Relaxed structures: WMo3

Films of WMo3 with (110) faces were cut to different thicknesses. Each has the bulk's composition, and bare surfaces. Indices refer to the conventional cell of the ordered crystal (Cmme). On the cubic axes of the simpler crystal in which Mo and W aren't told apart, (110) is of the type {211}. The in-plane lattice was held at the bulk's, and all atoms relaxed.

The (110) surface of WMo3 (Cmme), 3.9 Å film, relaxed in PBE (GPAW):
12
Lattice="17.9105 0 0 0 2.7415 0 0 0 15.5875" pbc="T T F"
Mo 1.118 0.078 6.689
Mo 5.593 0.095 6.685
W 10.074 0.084 6.658
Mo 14.559 0.082 6.689
Mo 3.35 1.828 7.794
W 7.846 1.828 7.794
Mo 12.31 1.828 7.794
Mo 16.791 1.828 7.794
Mo 1.118 0.836 8.899
Mo 5.593 0.82 8.903
W 10.074 0.831 8.929
Mo 14.559 0.833 8.898

The (110) surface of WMo3 (Cmme), 6.5 Å film, relaxed in PBE (GPAW):
20
Lattice="17.9105 0 0 0 2.7415 0 0 0 18.175" pbc="T T F"
W 10.075 0.061 6.645
Mo 1.119 0.06 6.668
Mo 5.582 0.072 6.656
Mo 14.57 0.059 6.665
Mo 3.352 1.901 7.793
W 7.83 1.878 7.785
Mo 12.323 1.9 7.781
Mo 16.792 1.902 7.79
Mo 1.118 0.914 9.087
Mo 5.589 0.914 9.087
W 10.081 0.914 9.087
Mo 14.555 0.914 9.087
Mo 3.352 2.669 10.382
W 7.83 2.693 10.39
Mo 12.323 2.67 10.394
Mo 16.792 2.668 10.385
Mo 1.119 1.769 11.507
Mo 5.582 1.756 11.519
W 10.075 1.768 11.53
Mo 14.57 1.77 11.51

The (110) surface of WMo3 (Cmme), 7.8 Å film, relaxed in PBE (GPAW):
24
Lattice="17.9105 0 0 0 2.7415 0 0 0 19.4687" pbc="T T F"
Mo 1.114 0.039 6.691
Mo 14.571 0.047 6.688
Mo 5.578 0.063 6.678
W 10.081 0.067 6.669
W 7.831 1.832 7.751
Mo 3.345 1.856 7.767
Mo 12.324 1.851 7.754
Mo 16.795 1.859 7.769
Mo 1.121 0.89 9.086
Mo 5.587 0.884 9.08
W 10.083 0.899 9.097
Mo 14.552 0.886 9.084
Mo 3.358 0.029 10.385
W 7.828 0.016 10.371
Mo 12.324 0.031 10.389
Mo 16.79 0.025 10.382
Mo 1.115 1.798 11.7
Mo 5.586 1.805 11.714
W 10.079 1.825 11.718
Mo 14.566 1.8 11.702
W 7.83 0.848 12.799
Mo 3.339 0.868 12.781
Mo 12.332 0.852 12.791
Mo 16.796 0.876 12.777
